Relaxed structures: Pt2Zn3Sn2

In Pt2Zn3Sn2, one Sn atom in 12 was replaced by Mg or As. All runs used one cell of 42 atoms, in which the atoms and the lattice relaxed.

Pt2Zn3Sn2 (P63/mmc), relaxed in r2SCAN+rVV10:
{"group": "P6_3/mmc", "cell": {"a": 4.313, "c": 15.565}, "sites": [["Pt", "2a", 0, 0, 0], ["Pt", "2d", "1/3", "2/3", 0.75], ["Sn", "4f", "1/3", "2/3", 0.573], ["Zn", "2c", "1/3", "2/3", 0.25], ["Zn", "4e", 0, 0, 0.1691]]}

Pt2Zn3Sn2 (P63/mmc), relaxed in HSE06:
{"group": "P6_3/mmc", "cell": {"a": 4.342, "c": 15.661}, "sites": [["Pt", "2a", 0, 0, 0], ["Pt", "2d", "1/3", "2/3", 0.75], ["Sn", "4f", "1/3", "2/3", 0.5724], ["Zn", "2c", "1/3", "2/3", 0.25], ["Zn", "4e", 0, 0, 0.1684]]}

Pt2Zn3Sn2 (P63/mmc), relaxed in HSEsol:
{"group": "P6_3/mmc", "cell": {"a": 4.297, "c": 15.522}, "sites": [["Pt", "2a", 0, 0, 0], ["Pt", "2d", "1/3", "2/3", 0.75], ["Sn", "4f", "1/3", "2/3", 0.5728], ["Zn", "2c", "1/3", "2/3", 0.25], ["Zn", "4e", 0, 0, 0.1686]]}

Mg substituting for Sn in Pt2Zn3Sn2 (P63/mmc), 1 in 12, relaxed in r2SCAN:
{"group": "P31m", "cell": {"a": 7.499, "c": 15.579}, "sites": [["Mg", "1a", 0, 0, 0.0689], ["Pt", "1a", 0, 0, 0.248], ["Pt", "2b", "1/3", "2/3", 0.2512], ["Pt", "3c", 0, 0.3329, 0.7509], ["Pt", "3c", 0, 0.6598, 0.0002], ["Pt", "3c", 0, 0.6671, 0.5004], ["Sn", "1a", 0, 0, 0.4261], ["Sn", "2b", "1/3", "2/3", 0.0745], ["Sn", "2b", "1/3", "2/3", 0.4276], ["Sn", "3c", 0, 0.3228, 0.929], ["Sn", "3c", 0, 0.3334, 0.5733], ["Zn", "1a", 0, 0, 0.754], ["Zn", "2b", "1/3", "2/3", 0.7513], ["Zn", "3c", 0, 0.3333, 0.2449], ["Zn", "3c", 0, 0.6606, 0.8323], ["Zn", "3c", 0, 0.6656, 0.3304], ["Zn", "3c", 0, 0.667, 0.6695], ["Zn", "3c", 0, 0.6778, 0.167]]}

Mg substituting for Sn in Pt2Zn3Sn2 (P63/mmc), 1 in 12, relaxed in PBEsol:
{"group": "P31m", "cell": {"a": 7.463, "c": 15.547}, "sites": [["Mg", "1a", 0, 0, 0.0696], ["Pt", "1a", 0, 0, 0.2486], ["Pt", "2b", "1/3", "2/3", 0.2512], ["Pt", "3c", 0, 0.3331, 0.7507], ["Pt", "3c", 0, 0.6597, 0.0003], ["Pt", "3c", 0, 0.6671, 0.5003], ["Sn", "1a", 0, 0, 0.4262], ["Sn", "2b", "1/3", "2/3", 0.0746], ["Sn", "2b", "1/3", "2/3", 0.4275], ["Sn", "3c", 0, 0.3228, 0.9289], ["Sn", "3c", 0, 0.3335, 0.5733], ["Zn", "1a", 0, 0, 0.7546], ["Zn", "2b", "1/3", "2/3", 0.7512], ["Zn", "3c", 0, 0.3334, 0.2446], ["Zn", "3c", 0, 0.6606, 0.8323], ["Zn", "3c", 0, 0.6658, 0.3303], ["Zn", "3c", 0, 0.6675, 0.6696], ["Zn", "3c", 0, 0.6769, 0.1671]]}

Mg substituting for Sn in Pt2Zn3Sn2 (P63/mmc), 1 in 12, relaxed in r2SCAN+rVV10:
{"group": "P31m", "cell": {"a": 7.466, "c": 15.525}, "sites": [["Mg", "1a", 0, 0, 0.0691], ["Pt", "1a", 0, 0, 0.2482], ["Pt", "2b", "1/3", "2/3", 0.2512], ["Pt", "3c", 0, 0.3329, 0.7509], ["Pt", "3c", 0, 0.6598, 0.0002], ["Pt", "3c", 0, 0.6671, 0.5004], ["Sn", "1a", 0, 0, 0.426], ["Sn", "2b", "1/3", "2/3", 0.0747], ["Sn", "2b", "1/3", "2/3", 0.4274], ["Sn", "3c", 0, 0.3228, 0.9288], ["Sn", "3c", 0, 0.3336, 0.5734], ["Zn", "1a", 0, 0, 0.7542], ["Zn", "2b", "1/3", "2/3", 0.7512], ["Zn", "3c", 0, 0.3333, 0.2447], ["Zn", "3c", 0, 0.6607, 0.8323], ["Zn", "3c", 0, 0.6659, 0.3304], ["Zn", "3c", 0, 0.6672, 0.6695], ["Zn", "3c", 0, 0.6773, 0.1671]]}

Mg substituting for Sn in Pt2Zn3Sn2 (P63/mmc), 1 in 12, relaxed in HSE06:
{"group": "P31m", "cell": {"a": 7.519, "c": 15.616}, "sites": [["Mg", "1a", 0, 0, 0.0687], ["Pt", "1a", 0, 0, 0.2489], ["Pt", "2b", "1/3", "2/3", 0.2512], ["Pt", "3c", 0, 0.3331, 0.7507], ["Pt", "3c", 0, 0.6595, 0], ["Pt", "3c", 0, 0.6669, 0.5004], ["Sn", "1a", 0, 0, 0.427], ["Sn", "2b", "1/3", "2/3", 0.0739], ["Sn", "2b", "1/3", "2/3", 0.4281], ["Sn", "3c", 0, 0.3221, 0.9291], ["Sn", "3c", 0, 0.3334, 0.5728], ["Zn", "1a", 0, 0, 0.7554], ["Zn", "2b", "1/3", "2/3", 0.7508], ["Zn", "3c", 0, 0.3333, 0.245], ["Zn", "3c", 0, 0.6599, 0.8328], ["Zn", "3c", 0, 0.6657, 0.3313], ["Zn", "3c", 0, 0.6675, 0.6687], ["Zn", "3c", 0, 0.6769, 0.1665]]}

Mg substituting for Sn in Pt2Zn3Sn2 (P63/mmc), 1 in 12, relaxed in HSEsol:
{"group": "P31m", "cell": {"a": 7.441, "c": 15.477}, "sites": [["Mg", "1a", 0, 0, 0.0693], ["Pt", "1a", 0, 0, 0.2493], ["Pt", "2b", "1/3", "2/3", 0.2513], ["Pt", "3c", 0, 0.3331, 0.7507], ["Pt", "3c", 0, 0.6592, 0.9999], ["Pt", "3c", 0, 0.6671, 0.5004], ["Sn", "1a", 0, 0, 0.4268], ["Sn", "2b", "1/3", "2/3", 0.0743], ["Sn", "2b", "1/3", "2/3", 0.4278], ["Sn", "3c", 0, 0.3222, 0.9287], ["Sn", "3c", 0, 0.3337, 0.5731], ["Zn", "1a", 0, 0, 0.7554], ["Zn", "2b", "1/3", "2/3", 0.751], ["Zn", "3c", 0, 0.3331, 0.2447], ["Zn", "3c", 0, 0.6603, 0.8325], ["Zn", "3c", 0, 0.6659, 0.3311], ["Zn", "3c", 0, 0.6676, 0.6689], ["Zn", "3c", 0, 0.6761, 0.1669]]}

As substituting for Sn in Pt2Zn3Sn2 (P63/mmc), 1 in 12, relaxed in r2SCAN:
{"group": "P31m", "cell": {"a": 7.498, "c": 15.554}, "sites": [["As", "1a", 0, 0, 0.0731], ["Pt", "1a", 0, 0, 0.2453], ["Pt", "2b", "1/3", "2/3", 0.2498], ["Pt", "3c", 0, 0.3341, 0.7506], ["Pt", "3c", 0, 0.6675, 0.4997], ["Pt", "3c", 0, 0.6729, 0.001], ["Sn", "1a", 0, 0, 0.4241], ["Sn", "2b", "1/3", "2/3", 0.073], ["Sn", "2b", "1/3", "2/3", 0.4269], ["Sn", "3c", 0, 0.3334, 0.5731], ["Sn", "3c", 0, 0.3373, 0.9285], ["Zn", "1a", 0, 0, 0.7497], ["Zn", "2b", "1/3", "2/3", 0.7515], ["Zn", "3c", 0, 0.3336, 0.2497], ["Zn", "3c", 0, 0.6659, 0.3301], ["Zn", "3c", 0, 0.666, 0.6695], ["Zn", "3c", 0, 0.6694, 0.8316], ["Zn", "3c", 0, 0.6716, 0.1681]]}

As substituting for Sn in Pt2Zn3Sn2 (P63/mmc), 1 in 12, relaxed in PBEsol:
{"group": "P31m", "cell": {"a": 7.467, "c": 15.488}, "sites": [["As", "1a", 0, 0, 0.0716], ["Pt", "1a", 0, 0, 0.2442], ["Pt", "2b", "1/3", "2/3", 0.25], ["Pt", "3c", 0, 0.334, 0.7507], ["Pt", "3c", 0, 0.6677, 0.4997], ["Pt", "3c", 0, 0.6735, 0.0013], ["Sn", "1a", 0, 0, 0.4237], ["Sn", "2b", "1/3", "2/3", 0.073], ["Sn", "2b", "1/3", "2/3", 0.427], ["Sn", "3c", 0, 0.3334, 0.5731], ["Sn", "3c", 0, 0.3374, 0.9287], ["Zn", "1a", 0, 0, 0.7498], ["Zn", "2b", "1/3", "2/3", 0.7516], ["Zn", "3c", 0, 0.3335, 0.2495], ["Zn", "3c", 0, 0.666, 0.33], ["Zn", "3c", 0, 0.666, 0.6696], ["Zn", "3c", 0, 0.6694, 0.8318], ["Zn", "3c", 0, 0.6714, 0.1682]]}

As substituting for Sn in Pt2Zn3Sn2 (P63/mmc), 1 in 12, relaxed in r2SCAN+rVV10:
{"group": "P31m", "cell": {"a": 7.465, "c": 15.495}, "sites": [["As", "1a", 0, 0, 0.0731], ["Pt", "1a", 0, 0, 0.245], ["Pt", "2b", "1/3", "2/3", 0.2499], ["Pt", "3c", 0, 0.3342, 0.7506], ["Pt", "3c", 0, 0.6675, 0.4997], ["Pt", "3c", 0, 0.6734, 0.0011], ["Sn", "1a", 0, 0, 0.4239], ["Sn", "2b", "1/3", "2/3", 0.0731], ["Sn", "2b", "1/3", "2/3", 0.4268], ["Sn", "3c", 0, 0.3333, 0.5732], ["Sn", "3c", 0, 0.3375, 0.9283], ["Zn", "1a", 0, 0, 0.7497], ["Zn", "2b", "1/3", "2/3", 0.7516], ["Zn", "3c", 0, 0.3335, 0.2497], ["Zn", "3c", 0, 0.666, 0.3301], ["Zn", "3c", 0, 0.666, 0.6695], ["Zn", "3c", 0, 0.6696, 0.8316], ["Zn", "3c", 0, 0.6711, 0.1682]]}

As substituting for Sn in Pt2Zn3Sn2 (P63/mmc), 1 in 12, relaxed in HSE06:
{"group": "P31m", "cell": {"a": 7.514, "c": 15.584}, "sites": [["As", "1a", 0, 0, 0.0726], ["Pt", "1a", 0, 0, 0.2452], ["Pt", "2b", "1/3", "2/3", 0.2497], ["Pt", "3c", 0, 0.3342, 0.7506], ["Pt", "3c", 0, 0.6675, 0.4997], ["Pt", "3c", 0, 0.6735, 0.001], ["Sn", "1a", 0, 0, 0.4247], ["Sn", "2b", "1/3", "2/3", 0.0724], ["Sn", "2b", "1/3", "2/3", 0.4273], ["Sn", "3c", 0, 0.3334, 0.5727], ["Sn", "3c", 0, 0.3374, 0.9289], ["Zn", "1a", 0, 0, 0.7494], ["Zn", "2b", "1/3", "2/3", 0.7518], ["Zn", "3c", 0, 0.3337, 0.2498], ["Zn", "3c", 0, 0.6659, 0.3308], ["Zn", "3c", 0, 0.6659, 0.6688], ["Zn", "3c", 0, 0.6696, 0.8323], ["Zn", "3c", 0, 0.6719, 0.1673]]}

As substituting for Sn in Pt2Zn3Sn2 (P63/mmc), 1 in 12, relaxed in HSEsol:
{"group": "P31m", "cell": {"a": 7.436, "c": 15.441}, "sites": [["As", "1a", 0, 0, 0.0725], ["Pt", "1a", 0, 0, 0.2445], ["Pt", "2b", "1/3", "2/3", 0.2498], ["Pt", "3c", 0, 0.3343, 0.7507], ["Pt", "3c", 0, 0.6675, 0.4996], ["Pt", "3c", 0, 0.6745, 0.0012], ["Sn", "1a", 0, 0, 0.424], ["Sn", "2b", "1/3", "2/3", 0.0727], ["Sn", "2b", "1/3", "2/3", 0.427], ["Sn", "3c", 0, 0.3333, 0.573], ["Sn", "3c", 0, 0.338, 0.9286], ["Zn", "1a", 0, 0, 0.7491], ["Zn", "2b", "1/3", "2/3", 0.752], ["Zn", "3c", 0, 0.3336, 0.2497], ["Zn", "3c", 0, 0.6658, 0.6691], ["Zn", "3c", 0, 0.6658, 0.3304], ["Zn", "3c", 0, 0.67, 0.8321], ["Zn", "3c", 0, 0.6711, 0.1678]]}
